Relaxed structures: CaBe2Ge2

One point defect at a time was put into CaBe2Ge2: Ge vacancy (4-fold site); Be-on-Ge antisite (4-fold site). The perfect cell has 30 atoms. Its lattice was held, and the atoms relaxed.

A neutral Ge vacancy (4-fold site) in CaBe2Ge2 (P4/nmm), 30-atom cell, relaxed in PBE (GPAW):
{"group": "C222", "cell": {"a": 5.715, "b": 17.145, "c": 9.891}, "sites": [["Be", "2c", 0, 0.5, 0.5], ["Be", "2d", 0, 0, 0.5], ["Be", "4h", 0, 0.1664, 0.5], ["Be", "4h", 0, 0.3347, 0.5], ["Be", "4k", 0.25, 0.25, 0.1335], ["Be", "8l", 0.2378, 0.0854, 0.8686], ["Ca", "4k", 0.25, 0.25, 0.7458], ["Ca", "8l", 0.2484, 0.084, 0.251], ["Ge", "2a", 0, 0, 0], ["Ge", "4g", 0, 0.1683, 0], ["Ge", "4g", 0, 0.3395, 0], ["Ge", "4k", 0.25, 0.25, 0.3682], ["Ge", "8l", 0.2486, 0.4173, 0.6346]]}

A neutral Be-on-Ge antisite (4-fold site) in CaBe2Ge2 (P4/nmm), 30-atom cell, relaxed in PBE (GPAW):
{"group": "C222", "cell": {"a": 5.715, "b": 17.145, "c": 9.891}, "sites": [["Be", "2b", 0, 0.5, 0], ["Be", "2c", 0, 0.5, 0.5], ["Be", "2d", 0, 0, 0.5], ["Be", "4h", 0, 0.1679, 0.5], ["Be", "4h", 0, 0.3323, 0.5], ["Be", "4k", 0.25, 0.25, 0.1303], ["Be", "8l", 0.2451, 0.4217, 0.8634], ["Ca", "4k", 0.25, 0.25, 0.7496], ["Ca", "8l", 0.2487, 0.4171, 0.2555], ["Ge", "2a", 0, 0, 0], ["Ge", "4g", 0, 0.1638, 0], ["Ge", "4g", 0, 0.3439, 0], ["Ge", "4k", 0.25, 0.25, 0.3655], ["Ge", "8l", 0.2495, 0.0837, 0.6313]]}
